Crystal record: Sc2Fe9Ga (P4/mmm)

This crystal was modelled from Sc2Ni9Ga (P4/mmm) by replacing Ni by Fe.

Our DFT code relaxed the cell in PBEsol, with our DFT code's soft PAW datasets, plane waves to 420 eV, Gaussian smearing of 0.1 eV. That geometry also served for the hybrid HSE06 (our DFT code) and r2SCAN (VASP). A copy was also relaxed with the machine-learned potential PET-OMat-S.

Computing times, on virtual CPUs of a shared AMD EPYC server
Method | k-points | One run
PBEsol (our DFT code) | 9×9×3 | 78 s on 1 CPU
r2SCAN (VASP) | 9×9×3 | not given
HSE06 (our DFT code) | 9×9×3 | 95 s on 16 CPUs
PET-OMat-S | n/a | under 1 s on 1 CPU
PBEsol+DMFT (w2dynamics) | 10×10×4 | not given
One run is the wall time to compute the 12-atom cell from scratch, at fixed geometry with those k-points, plus any analysis of its bands, orbitals and charges, which differs between methods. DMFT's k-points and times are for primitive cells, which can have fewer atoms, and one run covers its bands and all the iterations of its loop.

A machine-learned potential finds that this structure, once disturbed, distorts and gains at least 14 meV per atom. HSE06 tends to make a metal's bands too wide and its moments too large, so a GGA is often nearer to measurement. The density of states is a broadened average over interpolated bands, and can be 20% or more from the value at the Fermi level itself. The spins were started parallel, and another order may lie lower.

The crystal is tetragonal (P4/mmm). Its primitive cell in extended XYZ format, in Å:
12
Lattice="-3.6221 0 0 0 -3.6221 0 0 0 11.5477" pbc="T T T"
Sc 0 0 3.8
Sc 0 0 7.747
Fe -1.811 -1.811 0
Fe 0 -1.811 5.774
Fe -1.811 0 5.774
Fe -1.811 -1.811 3.693
Fe -1.811 -1.811 7.855
Fe 0 -1.811 1.766
Fe 0 -1.811 9.781
Fe -1.811 0 1.766
Fe -1.811 0 9.781
Ga 0 0 0

At 0 K, PET-OMat-S finds it unstable against strain.

Property | PBEsol | HSE06 | PET-OMat-S | r2SCAN
Formation energy (eV/atom) | 0.016 | n/a | 0.018 | n/a
Spin moment per atom (μB) | 1.65 | 1.84 | n/a | 1.71
Volume per atom (Å³) | 12.62 | n/a | 13.26 | n/a
Density of states within 0.4 eV of E_F (states/eV per atom) | 0.99 | 0.44 | n/a | 0.63

It has no band gap in PBEsol, and the states at the Fermi level are mainly Fe d. It has none in HSE06 either. Dynamical mean-field theory (PBEsol+DMFT in w2dynamics; U = 6.6 eV and J = 0.82 eV on Fe d) describes the paramagnet at 600 K. Such results depend on U and J. The paramagnet is a metal whose carriers scatter off the localised d electrons of Fe, so no mass enhancement is given. It has unscreened d moments of up to 1.7 μB.